Hexagonal Ag9InSn2 from first principles

The starting structure is that of Ag3Sn (P-6m2), with 1/3 of the Sn replaced by In in one ordered arrangement.

Method
We optimised the atoms and lattice with plane-wave PBE in VASP, keeping the symmetry. For comparison we relaxed it with the machine-learned potential PET-OMat-S.

Computing times, on virtual CPUs of a shared server
Method | k-points | One run
PBE (VASP) | 12×12×1 | 4.6 min on 1 CPU
PET-OMat-S | n/a | under 1 s on 1 CPU
One run is the wall time to compute the 12-atom cell from scratch, at fixed geometry with those k-points, plus any analysis of its bands, orbitals and charges, which differs between methods.

The density of states is a broadened average over interpolated bands, and can be 20% or more from the value at the Fermi level itself. The k-mesh alone can make changes of about 3% in the density of states, so its trend here is hardly resolved.

Properties
Property | Method and value
Formation energy (eV/atom) | PBE gives 0.062, PET-OMat-S gives 0.045
Volume per atom (Å³) | PBE gives 19.94, PET-OMat-S gives 19.82
Bulk modulus (GPa) | PET-OMat-S gives 71
Density of states within 0.4 eV of E_F (states/eV per atom) | PBE gives 0.32
Highest phonon at Γ (cm⁻¹) | PBE gives 152, PET-OMat-S gives 151

It has no band gap in PBE.

Stability
At 0 K, PBE finds a vibration that is very soft or unstable. In PBE it is unstable against its elements.

Structure
The crystal is hexagonal (P-6m2). Its primitive cell in fractional coordinates:
a, b, c = 3.097, 3.097, 28.811 Å; α, β, γ = 90°, 90°, 120°
Ag 0 0 0.1636
Ag 0.6667 0.3333 0.084
Ag 0.6667 0.3333 0.2432
Ag 0 0 0.5
Ag 0.6667 0.3333 0.4205
Ag 0.6667 0.3333 0.5795
Ag 0 0 0.8364
Ag 0.6667 0.3333 0.7568
Ag 0.6667 0.3333 0.916
In 0 0 0
Sn 0 0 0.3319
Sn 0 0 0.6681